Relaxed structures: Rb2Al2As2O

In Rb2Al2As2O, a fraction x of the Rb atoms was replaced by K. Every composition used one cell of 14 atoms with 4 of these sites, and the atoms and the lattice relaxed.

Rb2Al2As2O (P-1), relaxed in HSE06 (VASP):
{"group": "P-1", "cell": {"a": 4.043, "b": 6.197, "c": 7.689, "alpha": 97.52, "beta": 105.23, "gamma": 109.02}, "sites": [["Al", "2i", 0.1148, 0.279, 0.9505], ["As", "2i", 0.4279, 0.6341, 0.2218], ["O", "1a", 0, 0, 0], ["Rb", "2i", 0.2236, 0.7867, 0.6605]]}

Rb2Al2As2O (started in P-1), relaxed in PBEsol (VASP):
{"group": "C2/m", "cell": {"a": 11.717, "b": 4.025, "c": 8.136, "beta": 120.06}, "sites": [["Al", "4i", 0.1657, 0, 0.051], ["As", "4i", 0.2029, 0, 0.7701], ["O", "2a", 0, 0, 0], ["Rb", "4i", 0.0625, 0.5, 0.3369]]}

Rb2Al2As2O (started in P-1), relaxed in r2SCAN (VASP):
{"group": "C2/m", "cell": {"a": 11.723, "b": 4.042, "c": 8.23, "beta": 119.74}, "sites": [["Al", "4i", 0.1646, 0, 0.0502], ["As", "4i", 0.2059, 0, 0.7765], ["O", "2a", 0, 0, 0], ["Rb", "4i", 0.063, 0.5, 0.3402]]}

KRb3Al4As4O2 (P1), relaxed in PBEsol (VASP):
14
Lattice="-5.8377 -2.0072 0.0685 -1.8877 2.0059 -6.9678 -0.0003 -8.0278 -0.0011" pbc="T T T"
Al -5.986 -4.017 -6.569
Al -5.988 0 -6.565
As -5.165 -6.026 -5.309
As -5.168 -2.005 -5.315
Rb -2.487 -4.019 -4.604
Rb -2.501 0.003 -4.582
Rb -5.237 -4.015 -2.307
K -5.24 -8.026 -2.18
As -2.549 -6.03 -1.611
As -2.569 -1.998 -1.602
Al -1.737 -4.014 -0.355
Al -1.735 -8.028 -0.346
O -5.834 -10.02 0.05
O -5.831 -6.036 0.028

KRb3Al4As4O2 (P1), relaxed in r2SCAN (VASP):
14
Lattice="-5.839 -2.0154 0.069 -1.8885 2.0137 -7.0658 -0.0004 -8.0605 -0.0015" pbc="T T T"
Al -5.996 -4.033 -6.67
Al -6 -0.001 -6.663
As -5.177 -6.05 -5.431
As -5.18 -2.015 -5.436
Rb -2.496 -4.036 -4.644
Rb -2.513 0.003 -4.618
Rb -5.232 -4.031 -2.367
K -5.228 -8.058 -2.218
As -2.538 -6.054 -1.594
As -2.562 -2.006 -1.582
Al -1.729 -4.03 -0.357
Al -1.726 -8.061 -0.348
O -5.836 -10.062 0.049
O -5.832 -6.06 0.025

KRbAl2As2O (P-1), relaxed in PBEsol (VASP):
{"group": "P-1", "cell": {"a": 6.154, "b": 7.432, "c": 8.005, "alpha": 105.58, "beta": 109.01, "gamma": 98.35}, "sites": [["Al", "2i", 0.2807, 0.9464, 0.3064], ["Al", "2i", 0.2816, 0.9484, 0.8079], ["As", "2i", 0.3595, 0.7625, 0.0299], ["As", "2i", 0.3639, 0.765, 0.5332], ["K", "2i", 0.207, 0.3238, 0.1315], ["O", "2i", 0.002, 0.0038, 0.7547], ["Rb", "2i", 0.2149, 0.3407, 0.6392]]}

KRbAl2As2O (P-1), relaxed in r2SCAN (VASP):
{"group": "P-1", "cell": {"a": 6.156, "b": 7.516, "c": 8.037, "alpha": 105.43, "beta": 109.09, "gamma": 98.24}, "sites": [["Al", "2i", 0.2792, 0.9469, 0.3063], ["Al", "2i", 0.2804, 0.9492, 0.8076], ["As", "2i", 0.3591, 0.7685, 0.0314], ["As", "2i", 0.3644, 0.7711, 0.535], ["K", "2i", 0.2101, 0.3256, 0.1322], ["O", "2i", 0.0023, 0.004, 0.7544], ["Rb", "2i", 0.2179, 0.3448, 0.6409]]}

K3RbAl4As4O2 (P1), relaxed in PBEsol (VASP):
14
Lattice="-5.8003 -1.9952 0.0426 -1.9049 1.9932 -6.8227 -0.0007 -7.9788 -0.0015" pbc="T T T"
Al -5.969 -3.992 -6.427
Al -5.971 -0.001 -6.438
As -5.148 -5.998 -5.165
As -5.171 -1.986 -5.158
K -2.498 -0.005 -4.566
Rb -2.505 -3.99 -4.497
K -5.209 -7.984 -2.216
K -5.216 -3.985 -2.193
As -2.546 -5.989 -1.623
As -2.547 -1.989 -1.634
Al -1.731 -7.983 -0.362
Al -1.735 -3.985 -0.359
O -5.798 -5.972 0.029
O -5.792 -2.007 0.003

K3RbAl4As4O2 (P1), relaxed in r2SCAN (VASP):
14
Lattice="-5.8002 -2.003 0.0405 -1.9079 2.001 -6.8981 -0.0009 -8.0096 -0.0014" pbc="T T T"
Al -5.982 -4.007 -6.505
Al -5.983 -0.001 -6.517
As -5.16 -6.021 -5.265
As -5.187 -1.993 -5.256
K -2.514 -0.005 -4.596
Rb -2.517 -4.005 -4.521
K -5.198 -8.015 -2.261
K -5.204 -4 -2.238
As -2.536 -6.012 -1.604
As -2.535 -1.997 -1.615
Al -1.721 -8.013 -0.364
Al -1.726 -4.001 -0.36
O -5.799 -5.997 0.029
O -5.791 -2.012 -0.001

K2Al2As2O (P-1), relaxed in HSE06 (VASP):
{"group": "P-1", "cell": {"a": 3.99, "b": 6.117, "c": 7.401, "alpha": 98.61, "beta": 105.63, "gamma": 109.02}, "sites": [["Al", "2i", 0.1134, 0.2799, 0.9469], ["As", "2i", 0.4384, 0.6401, 0.2367], ["K", "2i", 0.2266, 0.7872, 0.6661], ["O", "1a", 0, 0, 0]]}

K2Al2As2O (started in P-1), relaxed in PBEsol (VASP):
{"group": "C2/m", "cell": {"a": 11.563, "b": 3.976, "c": 7.793, "beta": 120.04}, "sites": [["Al", "4i", 0.1681, 0, 0.0547], ["As", "4i", 0.1985, 0, 0.7554], ["K", "4i", 0.0598, 0.5, 0.3301], ["O", "2a", 0, 0, 0]]}

K2Al2As2O (started in P-1), relaxed in r2SCAN (VASP):
{"group": "C2/m", "cell": {"a": 11.56, "b": 3.99, "c": 7.843, "beta": 119.77}, "sites": [["Al", "4i", 0.1671, 0, 0.0541], ["As", "4i", 0.2013, 0, 0.7607], ["K", "4i", 0.0596, 0.5, 0.3331], ["O", "2a", 0, 0, 0]]}
